Relaxed structures: BeH2O2

In BeH2O2, one O atom in 16 (site 2 of 2) was replaced by P, As or Se. All runs used one cell of 40 atoms, in which the atoms and the lattice relaxed.

BeH2O2 (P212121), relaxed in HSE06:
{"group": "P2_12_12_1", "cell": {"a": 4.523, "b": 4.651, "c": 6.967}, "sites": [["Be", "4a", 0.0402, 0.1956, 0.6265], ["H", "4a", 0.151, 0.085, 0.2819], ["H", "4a", 0.2253, 0.415, 0.0734], ["O", "4a", 0.1528, 0.8998, 0.726], ["O", "4a", 0.1757, 0.6159, 0.0544]]}

BeH2O2 (P212121), relaxed in r2SCAN+D3(BJ)-ATM:
{"group": "P2_12_12_1", "cell": {"a": 4.483, "b": 4.614, "c": 6.937}, "sites": [["Be", "4a", 0.0374, 0.6989, 0.6266], ["H", "4a", 0.1415, 0.5785, 0.2829], ["H", "4a", 0.228, 0.9041, 0.0709], ["O", "4a", 0.1594, 0.4053, 0.7272], ["O", "4a", 0.181, 0.1082, 0.0516]]}

BeH2O2 (P212121), relaxed in HISS:
{"group": "P2_12_12_1", "cell": {"a": 4.515, "b": 4.637, "c": 6.949}, "sites": [["Be", "4a", 0.0386, 0.6976, 0.6264], ["H", "4a", 0.15, 0.5814, 0.2814], ["H", "4a", 0.2262, 0.9129, 0.0715], ["O", "4a", 0.1539, 0.4037, 0.7273], ["O", "4a", 0.1789, 0.1136, 0.0525]]}

P substituting for O (site 2 of 2) in BeH2O2 (P212121), 1 in 16, spin-polarized, relaxed in HSE06:
40
Lattice="4.8153 4.6427 0.18 4.8695 -4.6985 0.1435 -5.0958 0.0013 -7.3804" pbc="T T T"
O 1.096 -2.868 -6.904
H 0.91 -1.929 -6.786
O 1.242 1.754 -6.792
H 1.117 2.707 -6.687
Be -0.169 -3.759 -6.379
Be -0.16 1.034 -6.318
O 0.273 -0.433 -5.72
H 2.78 1.869 -5.651
H -3.457 -0.131 -5.467
O 5.329 -0.404 -5.416
H 1.148 -0.346 -5.335
O 3.67 1.86 -5.266
H 3.121 -2.55 -5.22
O -0.821 2.003 -5.162
Be -0.658 -1.419 -4.766
Be 4.663 -1.367 -4.257
H 1.526 -3.125 -4.062
O -1.775 -0.529 -4.052
H -1.481 0.39 -4.068
H 3.455 0.398 -3.895
O 3.508 -0.499 -3.54
P 0.916 -2.075 -3.353
O 0.835 2.871 -3.206
H 1.039 1.933 -3.147
Be 2.117 3.691 -2.575
Be 2.515 -0.953 -2.374
H 3.805 2.482 -2.009
H 4.174 -2.085 -1.671
O 1.79 0.308 -1.698
O 2.973 2.717 -1.571
O 6.587 0.284 -1.549
O 3.269 -1.966 -1.352
H 0.869 0.193 -1.445
H 5.643 0.431 -1.434
Be 2.478 1.426 -0.723
Be 7.435 1.285 -0.569
H 8.55 -0.526 -0.21
H 3.743 -0.238 -0.237
O 3.823 0.712 -0.081
O 8.718 0.404 -0.013

P substituting for O (site 2 of 2) in BeH2O2 (P212121), 1 in 16, spin-polarized, relaxed in PBEsol:
40
Lattice="4.6706 4.5887 0.1273 4.6497 -4.5667 0.0854 -4.8241 -0.043 -7.2528" pbc="T T T"
O 1.272 -2.824 -6.698
O 1.358 1.754 -6.68
H 1.031 -1.877 -6.534
H 1.151 2.711 -6.48
Be -0.032 -3.744 -6.303
Be -0.006 0.928 -6.253
H 2.699 1.774 -5.706
O 0.435 -0.511 -5.585
O 0.6 4.077 -5.508
H 2.926 -2.582 -5.402
O 3.6 1.777 -5.264
H 1.259 -0.411 -5.061
O -0.814 1.843 -5.139
H 1.481 4.255 -5.086
Be -0.627 -1.452 -4.687
Be 4.43 -1.383 -4.296
H -1.432 0.421 -4.153
H 1.483 -3.028 -4.073
O -1.767 -0.509 -4.055
H 3.335 0.481 -4.059
O 3.254 -0.446 -3.711
P 0.829 -2.129 -3.192
O 0.765 2.781 -3.101
H 1.04 1.846 -2.924
Be 2.031 3.7 -2.563
Be 2.353 -0.826 -2.44
H 3.748 2.514 -2.04
H 4.087 -1.879 -1.816
O 1.649 0.472 -1.789
O 6.286 0.465 -1.639
O 2.937 2.797 -1.522
O 3.204 -1.757 -1.369
H 0.734 0.351 -1.422
H 5.351 0.523 -1.312
Be 7.231 1.423 -0.67
Be 2.464 1.45 -0.745
H 8.27 -0.454 -0.449
H 3.651 -0.329 -0.432
O 8.525 0.482 -0.223
O 3.825 0.637 -0.248

P substituting for O (site 2 of 2) in BeH2O2 (P212121), 1 in 16, spin-polarized, relaxed in r2SCAN+D3(BJ)-ATM:
40
Lattice="4.7252 4.5753 0.1668 4.7722 -4.6235 0.1223 -4.973 -0.0085 -7.3229" pbc="T T T"
O 1.128 -2.797 -6.847
O 1.243 1.77 -6.765
H 0.941 -1.853 -6.738
H 1.109 2.725 -6.645
Be -0.13 -3.703 -6.342
Be -0.128 1.013 -6.284
H 2.703 1.857 -5.652
O 0.346 -0.417 -5.643
O 0.517 4.216 -5.526
H -3.313 -0.154 -5.389
H 3.003 -2.501 -5.279
O 3.596 1.842 -5.26
H 1.219 -0.326 -5.247
O -0.846 1.978 -5.165
Be -0.629 -1.392 -4.721
Be 4.572 -1.351 -4.263
H 1.498 -3.136 -4.065
O -1.744 -0.488 -4.023
H -1.448 0.434 -4.049
H 3.405 0.455 -3.901
O 3.45 -0.444 -3.543
P 0.906 -2.108 -3.319
O 0.819 2.771 -3.192
H 1.035 1.833 -3.113
Be 2.075 3.628 -2.559
Be 2.463 -0.929 -2.384
H 3.786 2.427 -2.022
H 4.148 -2.046 -1.703
O 1.703 0.313 -1.71
O 2.962 2.678 -1.563
O 6.414 0.274 -1.542
O 3.251 -1.919 -1.354
H 0.783 0.195 -1.439
H 5.469 0.402 -1.392
Be 2.438 1.396 -0.73
Be 7.298 1.278 -0.59
H 3.676 -0.314 -0.267
H 8.393 -0.557 -0.249
O 3.765 0.641 -0.111
O 8.566 0.377 -0.048

As substituting for O (site 2 of 2) in BeH2O2 (P212121), 1 in 16, spin-polarized, relaxed in HSE06:
40
Lattice="4.8998 4.6442 0.2294 4.9834 -4.7252 0.1859 -5.2664 0.0074 -7.4684" pbc="T T T"
O 0.937 -2.881 -7.036
H 0.762 -1.942 -6.909
O 1.144 1.751 -6.846
H 1.055 2.707 -6.741
Be -0.291 -3.78 -6.442
Be -0.268 1.075 -6.339
O 0.157 -0.431 -5.823
H -3.629 -0.028 -5.634
H 2.766 1.871 -5.618
H 1.064 -0.38 -5.517
O 5.361 -0.394 -5.431
O 3.663 1.856 -5.255
O -0.83 2.032 -5.128
H 3.205 -2.571 -5.024
Be -0.729 -1.413 -4.841
H 1.603 -3.176 -4.209
Be 4.795 -1.359 -4.214
O -1.793 -0.532 -4.062
H -1.494 0.385 -4.06
H 3.546 0.377 -3.839
As 0.97 -2.069 -3.413
O 3.692 -0.481 -3.424
O 0.883 2.885 -3.251
H 1.067 1.944 -3.221
Be 2.152 3.681 -2.572
Be 2.657 -0.975 -2.326
H 3.821 2.448 -1.987
H 4.256 -2.171 -1.564
O 1.882 0.251 -1.65
O 2.991 2.699 -1.56
O 6.722 0.239 -1.489
H 5.779 0.41 -1.455
H 0.958 0.107 -1.441
O 3.336 -2.031 -1.311
Be 2.474 1.434 -0.688
Be 7.541 1.238 -0.481
H 8.671 -0.572 -0.107
H 3.767 -0.168 -0.115
O 8.793 0.355 0.133
O 3.802 0.779 0.057

As substituting for O (site 2 of 2) in BeH2O2 (P212121), 1 in 16, spin-polarized, relaxed in PBEsol:
40
Lattice="4.7392 4.6 0.1649 4.7324 -4.5868 0.1217 -4.9563 -0.0414 -7.3163" pbc="T T T"
O 1.176 -2.831 -6.761
O 1.313 1.743 -6.691
H 0.946 -1.884 -6.598
H 1.128 2.705 -6.5
Be -0.105 -3.761 -6.348
Be -0.086 0.959 -6.284
O 0.327 -0.509 -5.662
H 2.683 1.752 -5.692
O 0.562 4.102 -5.546
H 2.973 -2.55 -5.27
H -3.299 -0.275 -5.317
O 3.586 1.767 -5.261
H 1.146 -0.415 -5.135
O -0.828 1.88 -5.131
Be -0.719 -1.453 -4.757
Be 4.529 -1.375 -4.251
H 1.493 -3.106 -4.179
O -1.828 -0.516 -4.084
H -1.484 0.411 -4.149
H 3.399 0.478 -4.017
O 3.405 -0.424 -3.608
As 0.846 -2.124 -3.228
O 0.785 2.785 -3.107
H 1.057 1.848 -2.952
Be 2.046 3.696 -2.553
Be 2.454 -0.825 -2.398
H 3.756 2.504 -2.023
O 1.7 0.446 -1.762
H 4.147 -1.917 -1.743
O 6.399 0.435 -1.576
O 2.948 2.795 -1.512
H 0.779 0.315 -1.425
O 3.253 -1.788 -1.326
H 5.457 0.519 -1.296
Be 2.473 1.459 -0.721
Be 7.336 1.398 -0.602
H 8.384 -0.473 -0.38
H 3.694 -0.288 -0.362
O 3.844 0.679 -0.192
O 8.634 0.461 -0.149

As substituting for O (site 2 of 2) in BeH2O2 (P212121), 1 in 16, spin-polarized, relaxed in r2SCAN+D3(BJ)-ATM:
40
Lattice="4.8058 4.5812 0.2198 4.8729 -4.6447 0.1617 -5.135 -0.0128 -7.3947" pbc="T T T"
O 0.97 -2.813 -6.96
H 0.795 -1.87 -6.833
O 1.157 1.756 -6.786
H 1.055 2.715 -6.664
Be -0.246 -3.736 -6.397
Be -0.233 1.042 -6.296
O 0.23 -0.431 -5.735
H 2.682 1.836 -5.605
O 0.453 4.234 -5.573
H -3.459 -0.075 -5.55
H 1.129 -0.371 -5.4
O 3.581 1.824 -5.233
H 3.071 -2.51 -5.071
O -0.854 2.003 -5.121
Be -0.714 -1.397 -4.79
H 1.536 -3.189 -4.189
Be 4.696 -1.347 -4.206
O -1.783 -0.495 -4.043
H -1.472 0.422 -4.044
H 3.49 0.435 -3.843
As 0.945 -2.094 -3.359
O 3.63 -0.424 -3.418
H 1.064 1.838 -3.152
O 0.862 2.779 -3.206
Be 2.104 3.624 -2.546
Be 2.595 -0.941 -2.333
H 3.801 2.408 -1.989
O 1.784 0.273 -1.673
H 4.226 -2.109 -1.591
O 6.537 0.242 -1.477
O 2.977 2.673 -1.542
H 0.86 0.127 -1.441
H 5.59 0.402 -1.409
O 3.311 -1.967 -1.304
Be 2.436 1.408 -0.695
Be 7.4 1.244 -0.499
H 8.506 -0.594 -0.162
H 3.704 -0.253 -0.163
O 3.748 0.699 0.01
O 8.645 0.335 0.081

As substituting for O (site 2 of 2) in BeH2O2 (P212121), 1 in 16, spin-polarized, relaxed in HISS:
40
Lattice="4.8767 4.6225 0.2312 4.9679 -4.7118 0.1917 -5.252 0.0149 -7.4535" pbc="T T T"
O 0.917 -2.858 -7.026
H 0.741 -1.923 -6.912
O 1.126 1.763 -6.836
H 1.042 2.714 -6.737
Be -0.302 -3.758 -6.424
Be -0.276 1.084 -6.323
O 0.157 -0.415 -5.808
H -3.615 -0.008 -5.636
H 2.739 1.877 -5.597
H 1.07 -0.372 -5.537
O 5.338 -0.381 -5.41
O 3.632 1.862 -5.243
O -0.841 2.04 -5.119
H 3.182 -2.56 -4.997
Be -0.721 -1.396 -4.83
H 1.596 -3.201 -4.177
Be 4.777 -1.348 -4.198
O -1.77 -0.514 -4.039
H -1.48 0.4 -4.039
H 3.54 0.387 -3.804
As 0.978 -2.074 -3.421
O 3.683 -0.471 -3.4
O 0.885 2.872 -3.254
H 1.065 1.936 -3.237
Be 2.144 3.663 -2.563
Be 2.651 -0.984 -2.311
H 3.809 2.431 -1.974
H 4.253 -2.175 -1.55
O 1.868 0.226 -1.625
O 2.977 2.674 -1.561
O 6.685 0.219 -1.47
H 0.943 0.093 -1.437
H 5.747 0.393 -1.448
O 3.335 -2.043 -1.311
Be 2.456 1.42 -0.684
Be 7.505 1.219 -0.472
H 8.627 -0.588 -0.092
H 3.745 -0.173 -0.099
O 3.775 0.77 0.069
O 8.744 0.332 0.15

Se substituting for O (site 2 of 2) in BeH2O2 (P212121), 1 in 16, relaxed in HSE06:
40
Lattice="4.8281 4.6342 0.1824 4.956 -4.7573 0.1985 -5.1925 0.0735 -7.4761" pbc="T T T"
O 1.006 -2.843 -7.004
H 0.814 -1.901 -6.958
O 1.176 1.812 -6.876
H 1.077 2.769 -6.822
Be -0.228 -3.725 -6.416
Be -0.237 1.13 -6.374
O 0.189 -0.353 -5.832
H -3.525 -0.011 -5.667
H 2.758 1.918 -5.657
H 1.092 -0.343 -5.513
O 5.333 -0.346 -5.431
O 3.656 1.912 -5.295
O -0.861 2.095 -5.185
H 3.163 -2.501 -5.148
Be -0.675 -1.329 -4.869
Be 4.754 -1.346 -4.247
O -1.735 -0.489 -4.038
H -1.471 0.438 -4.044
H 1.364 -3.291 -3.941
H 3.519 0.394 -3.83
Se 0.864 -2.062 -3.352
O 3.65 -0.479 -3.444
H 1.055 1.951 -3.323
O 0.866 2.891 -3.309
Be 2.139 3.663 -2.589
Be 2.629 -0.978 -2.352
H 3.815 2.43 -1.961
H 4.213 -2.209 -1.661
O 1.836 0.216 -1.655
H 5.796 0.509 -1.668
O 2.951 2.666 -1.588
O 6.664 0.151 -1.471
O 3.297 -2.08 -1.389
H 0.913 0.081 -1.431
Be 2.45 1.41 -0.705
Be 7.47 1.191 -0.519
H 3.794 -0.183 -0.191
H 8.596 -0.599 -0.111
O 3.761 0.75 0.041
O 8.731 0.331 0.103

Se substituting for O (site 2 of 2) in BeH2O2 (P212121), 1 in 16, relaxed in PBEsol:
40
Lattice="4.6865 4.5726 0.1228 4.7724 -4.6555 0.1588 -4.9483 0.0687 -7.3398" pbc="T T T"
O 1.213 -2.778 -6.729
H 0.949 -1.828 -6.662
O 1.306 1.818 -6.739
H 1.136 2.782 -6.577
Be -0.058 -3.71 -6.307
Be -0.105 1.045 -6.348
O 0.307 -0.416 -5.752
H 2.68 1.785 -5.705
O 0.52 4.204 -5.568
H 2.991 -2.525 -5.344
H -3.261 -0.192 -5.34
O 3.58 1.794 -5.267
H 1.14 -0.361 -5.246
O -0.871 1.962 -5.178
Be -0.657 -1.357 -4.807
Be 4.544 -1.381 -4.251
O -1.779 -0.466 -4.079
H -1.461 0.47 -4.147
H 3.401 0.471 -4
H 1.349 -3.224 -3.889
O 3.448 -0.416 -3.566
Se 0.782 -2.035 -3.244
O 0.77 2.793 -3.172
H 1.006 1.848 -3.036
Be 2.052 3.661 -2.573
Be 2.473 -0.827 -2.394
H 3.774 2.439 -1.95
H 4.136 -1.974 -1.781
O 1.664 0.405 -1.759
H 5.523 0.586 -1.572
O 6.447 0.268 -1.513
O 2.925 2.748 -1.53
O 3.235 -1.858 -1.379
H 0.745 0.28 -1.41
Be 2.432 1.432 -0.721
Be 7.317 1.3 -0.614
H 3.706 -0.295 -0.396
H 8.365 -0.552 -0.349
O 3.774 0.666 -0.181
O 8.627 0.382 -0.128

Se substituting for O (site 2 of 2) in BeH2O2 (P212121), 1 in 16, relaxed in r2SCAN:
40
Lattice="4.7743 4.5854 0.1874 4.9057 -4.7124 0.2063 -5.1473 0.0776 -7.4714" pbc="T T T"
O 0.975 -2.78 -7.003
H 0.786 -1.834 -6.968
O 1.141 1.835 -6.873
H 1.048 2.796 -6.821
Be -0.237 -3.679 -6.405
Be -0.259 1.135 -6.37
O 0.205 -0.327 -5.815
H -3.446 0.009 -5.681
H 2.679 1.916 -5.643
H 1.118 -0.318 -5.513
O 5.303 -0.335 -5.417
O 3.581 1.901 -5.279
O -0.897 2.105 -5.196
H 3.071 -2.442 -5.139
Be -0.668 -1.3 -4.859
Be 4.71 -1.328 -4.232
O -1.718 -0.45 -4.021
H -1.453 0.48 -4.023
H 1.337 -3.326 -3.943
H 3.492 0.437 -3.8
Se 0.881 -2.07 -3.369
O 3.647 -0.43 -3.402
H 1.056 1.881 -3.334
O 0.862 2.824 -3.312
Be 2.113 3.616 -2.575
Be 2.614 -0.974 -2.34
H 3.809 2.381 -1.965
H 4.212 -2.202 -1.655
O 1.778 0.196 -1.65
H 5.686 0.485 -1.641
O 2.944 2.625 -1.587
O 3.294 -2.07 -1.379
H 0.851 0.06 -1.428
O 6.548 0.114 -1.422
Be 2.412 1.383 -0.706
Be 7.382 1.168 -0.502
H 3.753 -0.233 -0.189
H 8.494 -0.645 -0.089
O 8.626 0.29 0.131
O 3.701 0.701 0.05

Se substituting for O (site 2 of 2) in BeH2O2 (P212121), 1 in 16, relaxed in r2SCAN+D3(BJ)-ATM:
40
Lattice="4.7275 4.5522 0.1822 4.8595 -4.6804 0.2026 -5.092 0.0795 -7.4465" pbc="T T T"
O 0.98 -2.747 -6.973
H 0.785 -1.801 -6.944
O 1.137 1.839 -6.855
H 1.039 2.8 -6.797
Be -0.223 -3.655 -6.382
Be -0.253 1.127 -6.356
O 0.224 -0.321 -5.79
H -3.38 0 -5.657
H 2.639 1.9 -5.636
H 1.136 -0.313 -5.488
O 5.277 -0.341 -5.408
O 3.536 1.881 -5.26
O -0.906 2.091 -5.188
H 3.017 -2.424 -5.139
Be -0.656 -1.29 -4.839
Be 4.667 -1.323 -4.225
O -1.705 -0.432 -4.009
H -1.437 0.498 -4.019
H 1.324 -3.327 -3.929
H 3.458 0.45 -3.808
Se 0.883 -2.066 -3.361
O 3.621 -0.409 -3.395
H 1.049 1.841 -3.312
O 0.851 2.782 -3.299
Be 2.092 3.59 -2.567
Be 2.589 -0.957 -2.337
H 3.795 2.366 -1.958
H 4.198 -2.178 -1.663
O 1.736 0.208 -1.663
H 5.608 0.478 -1.633
O 2.934 2.615 -1.576
O 3.282 -2.044 -1.373
H 0.812 0.066 -1.427
O 6.47 0.109 -1.415
Be 2.389 1.374 -0.708
Be 7.314 1.164 -0.508
H 3.718 -0.261 -0.204
H 8.41 -0.658 -0.108
O 3.665 0.672 0.039
O 8.55 0.275 0.118
